Relaxed structures: CaPbTi2O6

In CaPbTi2O6, every Pb atom was replaced by Sr, Sn or Ba. Each began in the structure of CaPbTi2O6, and the atoms and the lattice relaxed within its symmetry.

CaBaTi2O6 (P4mm), held on the lattice of CaPbTi2O6, relaxed in PBEsol (VASP):
{"group": "P4mm", "cell": {"a": 3.851, "c": 8.112}, "sites": [["Ba", "1a", 0, 0, 0.9704], ["Ca", "1a", 0, 0, 0.4568], ["O", "1b", 0.5, 0.5, 0.4842], ["O", "1b", 0.5, 0.5, 0.9995], ["O", "2c", 0, 0.5, 0.2553], ["O", "2c", 0, 0.5, 0.7276], ["Ti", "1b", 0.5, 0.5, 0.2278], ["Ti", "1b", 0.5, 0.5, 0.7051]]}
